Orthorhombic Ga5N2P3 from first principles

Ga5N2P3 was modelled from In5N2P3 (Imm2; itself made from InP by substitution) by replacing In by Ga.

How was it computed?
Structure relaxed by PBEsol in the program VASP. Relaxed separately: the machine-learned potential MACE-MPA-0.

Computing times, on virtual CPUs of a shared server
Method | k-points | One run
PBEsol (VASP) | 8×8×8 | 3.1 min on 6 CPUs
MACE-MPA-0 | n/a | under 1 s on 1 CPU
One run is the wall time to compute the 10-atom cell from scratch, at fixed geometry with those k-points, plus any analysis of its bands, orbitals and charges, which differs between methods.

The density of states is a broadened average over interpolated bands, and can be 20% or more from the value at the Fermi level itself. The formation energy's elemental references include orthorhombic P.

Where are the atoms?
The crystal is orthorhombic (Imm2). Its primitive cell in extended XYZ format, in Å:
10
Lattice="3.5741 0 0 0 0 4.9739 -1.7871 -9.0915 2.487" pbc="T T T"
N 1.787 -3.801 1.29
N 0 -5.29 3.777
P 1.787 0 1.241
P 0 -2.042 3.739
P 1.787 -7.05 6.226
Ga 0 -3.882 5.192
Ga 1.787 -5.21 2.705
Ga 0 -6.983 4.79
Ga 0 0 4.801
Ga 1.787 -2.108 2.303

What is known of its stability?
At 0 K, MACE-MPA-0 finds no imaginary vibration in a supercell of 80 atoms.

What does the calculation predict?
Formation energy (eV/atom): PBEsol gives −0.325, MACE-MPA-0 gives −0.296
Volume per atom (Å³): PBEsol gives 16.16, MACE-MPA-0 gives 16.82
Bulk modulus (GPa): MACE-MPA-0 gives 80
Density of states at E_F (states/eV per atom): PBEsol gives 0.01

It has no band gap in PBEsol.